Relaxed structures: Sr2TiCrO6

Biaxial strain was applied to Sr2TiCrO6 in the (001) plane. Positive strain is tensile. The atoms and the rest of the lattice relaxed, so that the only stress is the imposed one.

Sr2TiCrO6 (P4/mmm), -0.75% biaxial strain in the (001) plane, spin-polarized, relaxed in PBE (VASP):
{"group": "P4/mmm", "cell": {"a": 3.861, "c": 7.85}, "sites": [["Cr", "1c", 0.5, 0.5, 0], ["O", "2e", 0, 0.5, 0.5], ["O", "2f", 0, 0.5, 0], ["O", "2h", 0.5, 0.5, 0.2465], ["Sr", "2g", 0, 0, 0.2467], ["Ti", "1d", 0.5, 0.5, 0.5]]}

Sr2TiCrO6 (P4/mmm), -1.5% biaxial strain in the (001) plane, spin-polarized, relaxed in PBE (VASP):
{"group": "P4/mmm", "cell": {"a": 3.832, "c": 7.895}, "sites": [["Cr", "1c", 0.5, 0.5, 0], ["O", "2e", 0, 0.5, 0.5], ["O", "2f", 0, 0.5, 0], ["O", "2h", 0.5, 0.5, 0.2465], ["Sr", "2g", 0, 0, 0.2468], ["Ti", "1d", 0.5, 0.5, 0.5]]}

Sr2TiCrO6 (P4/mmm), -2.25% biaxial strain in the (001) plane, spin-polarized, relaxed in PBE (VASP):
{"group": "P4/mmm", "cell": {"a": 3.803, "c": 7.941}, "sites": [["Cr", "1c", 0.5, 0.5, 0], ["O", "2e", 0, 0.5, 0.5], ["O", "2f", 0, 0.5, 0], ["O", "2h", 0.5, 0.5, 0.2465], ["Sr", "2g", 0, 0, 0.2468], ["Ti", "1d", 0.5, 0.5, 0.5]]}

Sr2TiCrO6 (P4/mmm), -2.25% biaxial strain in the (001) plane, other dimensions held, spin-polarized, relaxed in PBE (VASP):
{"group": "P4/mmm", "cell": {"a": 3.803, "c": 7.807}, "sites": [["Cr", "1c", 0.5, 0.5, 0], ["O", "2e", 0, 0.5, 0.5], ["O", "2f", 0, 0.5, 0], ["O", "2h", 0.5, 0.5, 0.2465], ["Sr", "2g", 0, 0, 0.2469], ["Ti", "1d", 0.5, 0.5, 0.5]]}
